Relaxed structures: V3Mo3B4

In V3Mo3B4, one V atom in 9 (12-fold site) was replaced by Mn or Zr. All runs used one cell of 30 atoms, in which the atoms and the lattice relaxed.

V3Mo3B4 (C2), relaxed in PBEsol:
{"group": "C2", "cell": {"a": 8.203, "b": 8.223, "c": 3.079, "beta": 90.0}, "sites": [["B", "2b", 0, 0.205, 0.5], ["B", "2b", 0, 0.4353, 0.5], ["B", "4c", 0.1106, 0.8276, 0.4999], ["Mo", "2a", 0, 0.646, 0], ["Mo", "4c", 0.1788, 0.3221, 0.0003], ["V", "2a", 0, 0.0001, 0], ["V", "4c", 0.2477, 0.0725, 0.4999]]}

Mn substituting for V (12-fold site) in V3Mo3B4 (C2), 1 in 9, spin-polarized, relaxed in PBEsol:
30
Lattice="3.0795 -4.09 4.0995 -3.0803 4.0907 4.1007 -6.1597 -4.0897 4.1004" pbc="T T T"
B -1.54 -0.904 1.419
Mo -3.084 0.003 2.906
Mo -0.002 0 2.897
V -4.621 -2.063 3.506
V -1.54 -2.07 3.502
V 1.541 -2.058 3.508
V 0.007 -4.087 4.103
B -4.621 -0.001 4.638
B -1.542 -0.007 4.63
B -4.62 -4.989 5.515
B -1.541 -5.007 5.493
B -4.621 -3.174 5.529
B -1.541 -3.193 5.509
B 1.54 -3.185 5.51
Mo -6.166 -1.459 5.554
Mo -3.076 -1.459 5.555
Mo 0.002 -1.463 5.561
Mo -3.083 1.465 5.559
B -4.621 -0.025 6.534
B -1.54 0.006 6.521
Mo -3.074 -4.086 7
V -7.689 -2.026 7.607
Mn -4.62 -2.01 7.613
V -1.551 -2.026 7.606
V -9.236 -0.002 8.196
V -6.171 -0.001 8.2
B -4.619 -4.067 8.72
Mo -6.165 -2.635 9.664
Mo -3.074 -2.634 9.666
B -4.618 -4.089 10.613

Mn substituting for V (12-fold site) in V3Mo3B4 (C2), 1 in 9, spin-polarized, relaxed in r2SCAN (doubtful):
30
Lattice="3.0998 -4.1154 4.126 -3.1001 4.1171 4.1279 -6.1986 -4.1143 4.1264" pbc="T T T"
B -1.549 -0.904 1.426
Mo -3.102 0.004 2.928
Mo -0.006 -0.012 2.92
V -4.65 -2.074 3.527
V -1.55 -2.079 3.524
V 1.551 -2.074 3.531
V -3.117 -4.106 4.127
V 0.013 -4.1 4.129
V -3.097 4.113 4.123
B -4.65 0.002 4.674
B -1.55 -0.006 4.668
B -4.649 -5.014 5.549
B -1.55 -5.024 5.543
B -1.55 -3.218 5.548
B 1.55 -3.211 5.548
B -4.65 -3.205 5.554
Mo -6.21 -1.468 5.583
Mo -3.09 -1.467 5.584
Mo 0.002 -1.472 5.6
Mo -3.102 1.474 5.589
B -4.651 -0.008 6.558
B -1.549 0.007 6.556
Mo -3.089 -4.12 7.048
V -7.737 -2.039 7.656
Mn -4.649 -2.022 7.661
V -1.561 -2.036 7.655
B -4.647 -4.104 8.79
Mo -6.207 -2.65 9.73
Mo -3.09 -2.648 9.732
B -4.648 -4.116 10.676

Zr substituting for V (12-fold site) in V3Mo3B4 (C2), 1 in 9, relaxed in PBEsol:
30
Lattice="3.0932 -4.1389 4.157 -3.0937 4.1369 4.1555 -6.1881 -4.1395 4.1576" pbc="T T T"
B -1.55 -0.916 1.425
Mo -3.088 0.009 2.943
Mo -0.018 -0.045 2.938
V -4.64 -2.092 3.555
V -1.544 -2.077 3.558
V 1.543 -2.106 3.554
V -1.558 2.081 3.553
V -3.117 -4.107 4.166
V 0.024 -4.091 4.164
V -3.098 4.124 4.156
B -4.639 0.013 4.682
B -1.539 0.006 4.697
B -4.647 -3.258 5.537
B -4.641 -5.065 5.584
B -1.548 -3.214 5.603
B 1.551 -3.227 5.6
Mo -6.206 -1.479 5.598
Mo -3.072 -1.47 5.593
Mo -0.003 -1.483 5.647
Mo -3.09 1.477 5.618
B -1.543 -5.019 5.667
B -1.551 -0.011 6.604
B -4.63 0.068 6.552
Mo -3.081 -4.167 7.095
Zr -4.643 -2.047 7.711
V -1.535 -2.046 7.71
B -4.653 -4.2 8.89
Mo -6.207 -2.679 9.832
Mo -3.081 -2.665 9.822
B -4.645 -4.157 10.774

Zr substituting for V (12-fold site) in V3Mo3B4 (C2), 1 in 9, relaxed in r2SCAN:
30
Lattice="3.1117 -4.1598 4.1779 -3.1124 4.158 4.1767 -6.2251 -4.1602 4.1787" pbc="T T T"
B -1.559 -0.915 1.431
Mo -3.107 0.009 2.961
Mo -0.02 -0.048 2.958
V -4.668 -2.102 3.572
V -1.554 -2.086 3.575
V 1.552 -2.116 3.571
V -1.568 2.091 3.57
V -3.138 -4.125 4.186
V 0.026 -4.109 4.182
V -3.116 4.145 4.176
B -4.667 0.012 4.711
B -1.549 0.007 4.728
B -4.669 -5.086 5.613
B -4.675 -3.28 5.566
B -1.557 -3.234 5.632
B 1.56 -3.249 5.629
Mo -6.245 -1.488 5.624
Mo -3.088 -1.479 5.619
Mo -3.109 1.486 5.646
B -1.552 -5.038 5.692
Mo -0.004 -1.491 5.676
B -1.56 -0.011 6.632
B -4.658 0.067 6.58
Mo -3.097 -4.19 7.134
Zr -4.671 -2.058 7.749
V -1.544 -2.056 7.748
B -4.681 -4.219 8.941
Mo -6.246 -2.69 9.882
Mo -3.098 -2.677 9.873
B -4.674 -4.177 10.824
